Relaxed structures: GaB3N2P2

One point defect at a time was put into GaB3N2P2: P vacancy (next to 2 B); Ga-on-P antisite (next to 3 B); B-on-Ga antisite (3-fold site). The perfect cell has 32 atoms. Its lattice was held, and the atoms relaxed.

GaB3N2P2 (Cm), relaxed in r2SCAN+rVV10:
{"group": "Cm", "cell": {"a": 12.034, "b": 2.892, "c": 10.135, "beta": 93.18}, "sites": [["B", "2a", 0.0236, 0, 0.9763], ["B", "2a", 0.2181, 0.5, 0.1088], ["B", "2a", 0.2449, 0, 0.318], ["B", "2a", 0.2979, 0.5, 0.603], ["B", "2a", 0.302, 0, 0.8293], ["B", "2a", 0.4748, 0, 0.1716], ["Ga", "2a", 0.1051, 0.5, 0.7183], ["Ga", "2a", 0.4485, 0.5, 0.5165], ["N", "2a", 0.097, 0, 0.5906], ["N", "2a", 0.219, 0.5, 0.2477], ["N", "2a", 0.2714, 0.5, 0.753], ["N", "2a", 0.4868, 0.5, 0.1152], ["P", "2a", 0.2031, 0, 0.9932], ["P", "2a", 0.2236, 0, 0.5144], ["P", "2a", 0.4143, 0, 0.34], ["P", "2a", 0.4693, 0, 0.8709]]}

GaB3N2P2 (Cm), relaxed in rVV10:
{"group": "Cm", "cell": {"a": 12.233, "b": 2.92, "c": 10.222, "beta": 93.03}, "sites": [["B", "2a", 0.0214, 0, 0.9768], ["B", "2a", 0.218, 0.5, 0.1081], ["B", "2a", 0.2462, 0, 0.3173], ["B", "2a", 0.2971, 0.5, 0.6027], ["B", "2a", 0.3024, 0, 0.8295], ["B", "2a", 0.4752, 0, 0.1726], ["Ga", "2a", 0.1045, 0.5, 0.7194], ["Ga", "2a", 0.4481, 0.5, 0.5168], ["N", "2a", 0.0974, 0, 0.5893], ["N", "2a", 0.2202, 0.5, 0.2466], ["N", "2a", 0.2729, 0.5, 0.7527], ["N", "2a", 0.4874, 0.5, 0.116], ["P", "2a", 0.2025, 0, 0.9931], ["P", "2a", 0.2242, 0, 0.5139], ["P", "2a", 0.4136, 0, 0.339], ["P", "2a", 0.4678, 0, 0.8728]]}

A neutral P vacancy (next to 2 B) in GaB3N2P2 (Cm), 32-atom cell, relaxed in r2SCAN+rVV10 (doubtful: the result may have an error that comes from the set-up or the analysis):
31
Lattice="0 -5.7845 0 5.9935 -1.4461 0.5341 -1.4575 -2.8922 10.0298" pbc="T T T"
B 2.54 -4.365 1.36
B 2.523 -1.419 1.359
N 5.698 -7.209 1.777
N 5.715 -4.356 1.785
B 5.55 -5.785 2.33
B 5.454 -2.892 2.315
N 2.289 -4.405 2.761
N 2.278 -1.378 2.763
B 2.175 -5.784 3.429
B 2.515 -2.894 3.513
P 4.472 -2.89 3.908
Ga 4.612 -6.994 5.395
P 1.904 -5.782 5.395
Ga 4.634 -4.58 5.382
P 1.948 -2.896 5.423
N 0.241 -5.773 5.975
N 0.275 -2.905 5.96
B 2.689 -7.22 6.344
B 2.709 -4.35 6.341
Ga 0.126 -7.234 7.194
Ga 0.181 -4.337 7.25
N 2.13 -7.223 7.834
N 2.15 -4.347 7.836
B 2.386 -8.669 8.621
B 2.396 -5.792 8.631
P 4.37 -8.67 9.266
P 4.38 -5.79 9.289
B -1.141 -8.662 9.865
B -1.106 -5.797 9.88
P 0.995 -8.675 10.187
P 1.064 -5.786 10.251

A neutral P vacancy (next to 2 B) in GaB3N2P2 (Cm), 32-atom cell, relaxed in rVV10 (doubtful: the result may have an error that comes from the set-up or the analysis):
31
Lattice="0 -5.8392 0 6.0916 -1.4598 0.5519 -1.4593 -2.9196 10.117" pbc="T T T"
B 2.58 -4.404 1.37
B 2.565 -1.433 1.369
N 5.794 -7.276 1.81
N 5.807 -4.398 1.816
B 5.543 -2.919 2.349
B 5.633 -5.84 2.381
N 2.341 -4.45 2.784
N 2.332 -1.386 2.785
B 2.232 -5.839 3.456
B 2.575 -2.921 3.55
P 4.542 -2.918 3.935
P 1.96 -5.838 5.444
Ga 4.72 -4.621 5.434
Ga 4.698 -7.067 5.451
P 2.004 -2.922 5.474
N 0.27 -5.829 6.019
N 0.303 -2.931 6.002
B 2.742 -7.289 6.406
B 2.76 -4.391 6.401
Ga 0.127 -7.303 7.268
Ga 0.193 -4.378 7.328
N 2.213 -7.291 7.911
N 2.227 -4.388 7.91
B 2.455 -8.749 8.706
B 2.462 -5.847 8.717
P 4.443 -8.753 9.377
P 4.455 -5.842 9.4
B -1.164 -8.744 9.959
B -1.138 -5.852 9.969
P 1.035 -8.756 10.283
P 1.098 -5.84 10.345

A neutral Ga-on-P antisite (next to 3 B) in GaB3N2P2 (Cm), 32-atom cell, relaxed in r2SCAN+rVV10:
32
Lattice="0 -5.7845 0 5.9935 -1.4461 0.5341 -1.4575 -2.8922 10.0298" pbc="T T T"
B 2.562 -4.33 1.319
B 2.517 -1.451 1.313
N 5.798 -7.218 1.79
N 5.781 -4.35 1.799
B 5.532 -5.785 2.34
B 5.546 -2.891 2.323
N 2.27 -4.336 2.694
N 2.262 -1.448 2.689
B 2.466 -5.785 3.432
B 2.469 -2.891 3.425
P 4.431 -5.8 3.884
P 4.45 -2.877 3.877
P 1.89 -2.89 5.34
P 1.899 -5.788 5.369
Ga 4.574 -7.228 5.697
Ga 4.56 -4.341 5.661
N 0.272 -2.882 5.913
N 0.286 -5.799 5.966
B 2.635 -7.244 6.343
B 2.631 -4.326 6.334
Ga 0.145 -7.251 7.245
Ga 0.123 -4.323 7.24
N 2.052 -7.269 7.797
N 2.067 -4.3 7.788
B 2.324 -8.688 8.573
B 2.299 -5.771 8.597
Ga 4.27 -5.784 9.181
P 4.392 -8.674 9.27
B -0.975 -8.665 9.946
B -0.987 -5.797 9.958
P 1.064 -8.672 10.192
P 1.012 -5.787 10.167

A neutral Ga-on-P antisite (next to 3 B) in GaB3N2P2 (Cm), 32-atom cell, relaxed in rVV10:
32
Lattice="0 -5.8392 0 6.0916 -1.4598 0.5519 -1.4593 -2.9196 10.117" pbc="T T T"
B 2.607 -4.372 1.333
B 2.562 -1.465 1.327
N 5.907 -7.286 1.822
N 5.891 -4.392 1.829
B 5.627 -5.84 2.375
B 5.644 -2.92 2.357
N 2.338 -4.377 2.718
N 2.33 -1.462 2.714
B 2.535 -5.84 3.468
B 2.539 -2.919 3.46
P 4.508 -5.853 3.913
P 4.528 -2.906 3.906
P 1.947 -5.842 5.418
P 1.938 -2.917 5.389
Ga 4.638 -4.383 5.723
Ga 4.652 -7.296 5.756
N 0.306 -5.852 6.005
N 0.292 -2.909 5.953
B 2.679 -7.312 6.401
B 2.672 -4.367 6.396
Ga 0.153 -7.319 7.313
Ga 0.116 -4.363 7.315
N 2.109 -7.339 7.872
N 2.126 -4.339 7.866
B 2.364 -8.772 8.657
B 2.345 -5.823 8.688
Ga 4.33 -5.84 9.302
P 4.481 -8.757 9.38
B -0.966 -8.74 10.038
B -0.975 -5.86 10.048
P 1.091 -8.754 10.289
P 1.04 -5.842 10.266

A neutral B-on-Ga antisite (3-fold site) in GaB3N2P2 (Cm), 32-atom cell, relaxed in r2SCAN+rVV10:
32
Lattice="0 -5.7845 0 5.9935 -1.4461 0.5341 -1.4575 -2.8922 10.0298" pbc="T T T"
B 2.483 -4.334 1.331
B 2.468 -1.45 1.326
N 5.665 -7.252 1.638
N 5.665 -4.321 1.627
B 5.442 -5.787 2.189
B 5.453 -2.894 2.213
N 2.309 -4.332 2.728
N 2.309 -1.451 2.727
B 2.501 -5.782 3.455
B 2.504 -2.894 3.459
P 4.511 -5.776 3.869
P 4.545 -2.9 3.913
P 1.903 -5.77 5.405
P 1.913 -2.904 5.406
Ga 4.612 -7.195 5.741
Ga 4.633 -4.371 5.764
N 0.289 -5.616 6.216
N 0.302 -3.054 6.224
B 2.63 -7.229 6.375
B 2.666 -4.338 6.367
B 0.385 -4.338 7.11
Ga 0.17 -7.221 7.359
N 2.107 -7.228 7.847
N 1.943 -4.34 7.781
B 2.307 -8.677 8.625
B 2.369 -5.791 8.606
P 4.539 -5.774 9.059
P 4.3 -8.695 9.219
B -1.153 -5.77 9.75
B -1.12 -2.912 9.768
P 0.959 -8.671 10.188
P 1.011 -5.79 10.179

A neutral B-on-Ga antisite (3-fold site) in GaB3N2P2 (Cm), 32-atom cell, relaxed in rVV10:
32
Lattice="0 -5.8392 0 6.0916 -1.4598 0.5519 -1.4593 -2.9196 10.117" pbc="T T T"
B 2.528 -4.375 1.34
B 2.516 -1.464 1.334
N 5.768 -7.321 1.673
N 5.766 -4.362 1.662
B 5.54 -5.844 2.233
B 5.552 -2.921 2.254
N 2.374 -4.373 2.748
N 2.375 -1.465 2.745
B 2.572 -5.837 3.484
B 2.577 -2.92 3.487
P 4.589 -5.832 3.904
P 4.625 -2.927 3.948
P 1.958 -5.827 5.449
P 1.968 -2.929 5.449
Ga 4.692 -7.263 5.812
Ga 4.713 -4.412 5.835
N 0.312 -5.661 6.278
N 0.324 -3.089 6.285
B 2.675 -7.298 6.436
B 2.712 -4.378 6.42
B 0.421 -4.378 7.16
Ga 0.175 -7.288 7.444
N 1.996 -4.379 7.85
N 2.168 -7.296 7.922
B 2.357 -8.757 8.71
B 2.42 -5.85 8.695
P 4.609 -5.829 9.165
P 4.366 -8.779 9.329
B -1.187 -5.824 9.837
B -1.14 -2.941 9.856
P 0.984 -8.753 10.28
P 1.047 -5.845 10.272
